Relaxed structures: Ba2CaWO6

One point defect at a time was put into Ba2CaWO6: O vacancy (4-fold site); Ba vacancy; Li interstitial. The perfect cell has 30 atoms. Its lattice was held, and the atoms relaxed.

Ba2CaWO6 (I4/m), relaxed in LDA (VASP):
{"group": "I4/m", "cell": {"a": 5.83, "c": 8.359}, "sites": [["Ba", "4d", 0, 0.5, 0.25], ["Ca", "2a", 0, 0, 0], ["O", "4e", 0, 0, 0.2698], ["O", "8h", 0.19, 0.2691, 0.5], ["W", "2b", 0, 0, 0.5]]}

A neutral O vacancy (4-fold site) in Ba2CaWO6 (I4/m), 30-atom cell, spin-polarized, relaxed in LDA (VASP):
29
Lattice="0 5.8295 0 5.8295 0 0 2.9148 -2.9148 -12.539" pbc="T T T"
O 5.777 -0.124 -10.65
Ba 2.988 0.002 -10.417
Ba 5.828 2.939 -10.348
O 2.94 2.961 -10.295
Ca 5.849 -0.005 -8.353
O 7.608 1.371 -8.403
O 4.464 1.752 -8.37
W 2.926 2.914 -8.354
O 7.213 -1.773 -8.332
O 4.081 -1.377 -8.345
O 2.932 2.893 -6.433
Ba 2.92 0.001 -6.283
Ba 5.835 2.915 -6.256
O 5.847 -0.022 -6.106
W 5.841 0 -4.185
O 4.298 1.142 -4.207
O 1.167 1.538 -4.194
Ca 2.934 2.91 -4.186
O 1.549 4.666 -4.169
O 4.693 4.286 -4.136
Ba 2.913 0.025 -2.191
O 5.855 0.046 -2.244
Ba 5.903 2.917 -2.122
O 2.862 2.791 -1.889
O 4.392 1.753 0
W 2.983 2.99 0
O 1.302 4.043 0
O 3.838 4.68 0
Ca 5.787 5.802 0

A neutral Ba vacancy in Ba2CaWO6 (I4/m), 30-atom cell, spin-polarized, relaxed in LDA (VASP):
{"group": "I-4", "cell": {"a": 5.83, "c": 25.078}, "sites": [["Ba", "2d", 0, 0.5, 0.75], ["Ba", "4f", 0, 0.5, 0.0853], ["Ba", "4f", 0, 0.5, 0.5839], ["Ca", "2b", 0, 0, 0.5], ["Ca", "4e", 0, 0, 0.1686], ["O", "4e", 0, 0, 0.0766], ["O", "4e", 0, 0, 0.2578], ["O", "4e", 0, 0, 0.4116], ["O", "8g", 0.1912, 0.7323, 0.0004], ["O", "8g", 0.2029, 0.7428, 0.6641], ["O", "8g", 0.2141, 0.7571, 0.3416], ["W", "2a", 0, 0, 0], ["W", "4e", 0, 0, 0.3311]]}

A neutral Li interstitial in Ba2CaWO6 (I4/m), 30-atom cell, relaxed in LDA (VASP):
31
Lattice="0 5.8295 0 5.8295 0 0 2.9148 -2.9148 -12.539" pbc="T T T"
O 7.352 -1.283 -12.506
W 5.875 -0.06 -12.509
O 4.399 1.188 -12.478
Ca 2.95 2.866 -12.521
O 5.865 -0.069 -10.598
Ba 5.867 2.857 -10.506
Ba 2.952 -0.057 -10.392
O 2.95 2.846 -10.301
O 7.314 -1.727 -8.42
O 4.19 -1.5 -8.359
Ca 5.865 -0.048 -8.378
O 7.545 1.387 -8.355
O 4.437 1.632 -8.392
W 2.96 2.855 -8.389
Ba 5.91 2.914 -6.623
O 2.918 2.858 -6.441
Ba 2.944 -0.077 -6.329
O 5.81 -0.161 -6.107
W 5.83 -0.2 -4.18
O 4.174 0.915 -4.18
O 6.795 1.514 -4.18
Li 5.241 2.305 -4.18
Ca 2.774 2.808 -4.18
O 4.78 4.009 -4.18
O 1.64 4.699 -4.18
O 5.81 -0.161 -2.252
Ba 2.944 -0.077 -2.03
O 2.918 2.858 -1.918
Ba 5.91 2.914 -1.736
O 1.715 1.387 -0.005
O 4.19 4.33 0
